Computed properties of Ti3V3MoFe (R3)

Ti3V3MoFe was derived from V6MoFe (Pm-3) by making a 1 + 1 superlattice of V and Ti (111) planes.

Structure relaxed by r2SCAN in our DFT code. Relaxed separately: the hybrid HSE06 (our DFT code), PBEsol (our DFT code) and the machine-learned potential MACE-MPA-0.

Computing times, on virtual CPUs of a shared AMD EPYC server
Method | k-points | One run
r2SCAN (our DFT code) | 8×8×8 | 2.3 min on 1 CPU
r2SCAN (VASP) | 8×8×8 | not given
PBEsol (our DFT code) | 8×8×8 | 96 s on 1 CPU
v2-sregTM (VASP) | 8×8×8 | not given
LAK (VASP) | 8×8×8 | not given
HSE06 (our DFT code) | 8×8×8 | 2.8 min on 8 CPUs
MACE-MPA-0 | n/a | under 1 s on 1 CPU
One run is the wall time to compute the 8-atom cell from scratch, at fixed geometry with those k-points, plus any analysis of its bands, orbitals and charges, which differs between methods.

The properties listed below are for a state with no moment on Fe. HSE06 tends to make a metal's bands too wide and its moments too large, so a GGA is often nearer to measurement. The density of states is a broadened average over interpolated bands, and can be 20% or more from the value at the Fermi level itself.

data_Ti3V3MoFe
_symmetry_space_group_name_H-M 'R3'
_symmetry_Int_Tables_number 146
_cell_length_a 7.1
_cell_length_b 7.1
_cell_length_c 7.91
_cell_angle_alpha 90
_cell_angle_beta 90
_cell_angle_gamma 120
loop_
_atom_site_label
_atom_site_fract_x
_atom_site_fract_y
_atom_site_fract_z
Ti1 0.2359 0.2401 0.2553
V1 0.429 0.0956 0.0777
Fe1 0 0 0.5126
Mo1 0 0 0.9886

Formation energy (eV/atom): r2SCAN gives 0.088, HSE06 gives 0.200, PBEsol gives −0.004, MACE-MPA-0 gives 0.002
Volume per atom (Å³): r2SCAN gives 14.39, HSE06 gives 14.37, PBEsol gives 14.03, MACE-MPA-0 gives 14.32
Bulk modulus (GPa): MACE-MPA-0 gives 116
Density of states within 0.4 eV of E_F (states/eV per atom): r2SCAN gives 1.10, HSE06 gives 0.68, PBEsol gives 1.23

It has no band gap in r2SCAN, and the states at the Fermi level are mainly V d and Ti d. It has none in HSE06 either.

At 0 K, MACE-MPA-0 finds no imaginary vibration in a supercell of 64 atoms. In r2SCAN it is unstable against its elements.